Relaxed structures from a DFT study of Cu on As's site in As2Se3 (C2/m)

They can include metastable forms and reference structures, such as a clean host or a free molecule. Learned potentials proposed many of the starting structures, and made any amorphous part.

A periodic cell (19 As, 1 Cu and 30 Se atoms, charge +4, net moment 2 μB), relaxed in DD-RSH-CAM:
50
Lattice="-0.8078 0 9.4708 6.8407 -9.333 0.0162 6.8407 9.333 0.0162" pbc="T T T"
Se 5.085 5.578 0.25
Se 5.086 -5.58 0.251
Se 11.958 0 0.395
Se 5.18 -1.91 0.541
Se 5.179 1.907 0.54
As 9.611 -3.658 1.197
As 2.696 -1.784 1.219
As 2.697 1.785 1.219
As 9.612 3.656 1.202
As 9.613 0 1.401
Se 7.153 -0.001 2.643
Se 7.141 -7.405 2.699
Se 7.152 -3.779 2.708
Se 7.153 3.777 2.709
Se 7.142 7.404 2.697
Se 3.389 0 3.101
Se 10.3 -1.869 3.224
Se 10.3 1.866 3.223
Se 3.564 -3.794 3.331
Se 3.565 3.794 3.33
As 8.045 -1.867 4.036
As 1.171 0 4.02
As 8.046 1.864 4.037
As 8.056 -5.612 4.136
As 8.056 5.611 4.135
As 4.554 -2.259 4.992
As 4.557 2.259 4.989
As 4.851 -5.767 5.398
As 4.853 5.767 5.395
As 11.783 0 5.486
Se 2.499 -2.007 6.203
Se 2.502 2.003 6.199
Se 9.454 -3.678 6.396
Se 9.549 0 6.371
Se 9.453 3.677 6.398
Se 5.759 -3.809 6.516
Se 5.76 3.809 6.514
Se 5.861 -7.501 6.863
Se 5.862 7.5 6.861
Cu 2.738 -0.001 7.468
As 3.315 -3.89 8.007
As 3.316 3.888 8.002
As 10.33 -1.78 8.226
As 10.33 1.78 8.226
Se 4.837 -0.002 8.738
Se 7.922 -5.56 9.111
Se 7.921 5.559 9.116
Se 7.948 -1.85 9.221
Se 1.046 0 9.235
Se 7.949 1.848 9.224

A periodic cell (20 As and 30 Se atoms), relaxed in DD-RSH-CAM:
50
Lattice="-0.8078 0 9.4708 6.8407 -9.333 0.0162 6.8407 9.333 0.0162" pbc="T T T"
Se 5.019 -5.542 0.3
Se 4.968 -1.81 0.251
Se 11.857 -0.019 0.33
Se 4.958 1.858 0.291
Se 5.019 5.556 0.262
As 2.627 -1.89 1.335
As 9.558 0.013 1.331
As 9.58 3.734 1.32
As 9.402 -3.716 1.427
As 2.623 1.846 1.381
Se 7.152 -3.687 2.719
Se 7.096 0.055 2.691
Se 7.111 3.721 2.718
Se 7.119 7.415 2.747
Se 7.16 -7.497 2.881
Se 3.462 -3.759 3.174
Se 3.487 -0.037 3.198
Se 10.317 1.878 3.205
Se 3.5 3.743 3.242
Se 10.245 -1.82 3.253
As 7.99 -1.837 4.064
As 8.072 1.872 4.061
As 8.077 5.563 4.089
As 1.299 -0.075 4.161
As 8.22 -5.75 4.325
As 4.705 1.889 5.328
As 4.819 -5.59 5.4
As 4.753 -1.853 5.408
As 11.672 -0.013 5.423
As 4.743 5.601 5.399
Se 2.43 1.882 6.126
Se 2.524 -1.894 6.241
Se 9.37 -3.69 6.319
Se 9.457 0.03 6.332
Se 9.437 3.709 6.31
Se 5.818 -7.456 6.72
Se 5.67 3.706 6.728
Se 5.755 -3.713 6.759
Se 5.649 0.054 6.758
Se 5.763 7.45 6.764
As 3.315 -3.763 8.158
As 10.19 -1.902 8.242
As 10.175 1.828 8.153
As 3.291 -0.007 8.251
As 3.269 3.799 8.254
Se 7.865 -1.87 9.239
Se 7.902 1.847 9.158
Se 7.85 5.595 9.194
Se 7.783 -5.575 9.306
Se 0.949 0.014 9.274
